Relaxed structures: Sr2ZnF6

In Sr2ZnF6, every F atom was replaced by H or Cl. Each began in the structure of Sr2ZnF6, and the atoms and the lattice relaxed within its symmetry.

Sr2ZnF6 (I4/mmm), unstable to distortion according to a learned potential, relaxed in PBEsol (GPAW):
{"group": "I4/mmm", "cell": {"a": 3.992, "c": 15.33}, "sites": [["F", "4c", 0, 0.5, 0], ["F", "4d", 0, 0.5, 0.25], ["F", "4e", 0, 0, 0.1278], ["Sr", "4e", 0, 0, 0.3416], ["Zn", "2a", 0, 0, 0]]}

Sr2ZnF6 (I4/mmm), unstable to distortion according to a learned potential, relaxed in r2SCAN (VASP):
{"group": "I4/mmm", "cell": {"a": 3.996, "c": 15.416}, "sites": [["F", "4c", 0, 0.5, 0], ["F", "4d", 0, 0.5, 0.25], ["F", "4e", 0, 0, 0.1271], ["Sr", "4e", 0, 0, 0.3423], ["Zn", "2a", 0, 0, 0]]}

Sr2ZnH6 (I4/mmm), unstable to distortion according to a learned potential, relaxed in HSE06 (VASP):
{"group": "I4/mmm", "cell": {"a": 3.924, "c": 13.833}, "sites": [["H", "4c", 0, 0.5, 0], ["H", "4d", 0, 0.5, 0.25], ["H", "4e", 0, 0, 0.1215], ["Sr", "4e", 0, 0, 0.3526], ["Zn", "2a", 0, 0, 0]]}

Sr2ZnH6 (I4/mmm), unstable to distortion according to a learned potential, relaxed in PBEsol (GPAW):
{"group": "I4/mmm", "cell": {"a": 3.865, "c": 13.579}, "sites": [["H", "4c", 0, 0.5, 0], ["H", "4d", 0, 0.5, 0.25], ["H", "4e", 0, 0, 0.1233], ["Sr", "4e", 0, 0, 0.354], ["Zn", "2a", 0, 0, 0]]}

Sr2ZnH6 (I4/mmm), unstable to distortion according to a learned potential, relaxed in r2SCAN (VASP):
{"group": "I4/mmm", "cell": {"a": 3.905, "c": 13.837}, "sites": [["H", "4c", 0, 0.5, 0], ["H", "4d", 0, 0.5, 0.25], ["H", "4e", 0, 0, 0.12], ["Sr", "4e", 0, 0, 0.3534], ["Zn", "2a", 0, 0, 0]]}
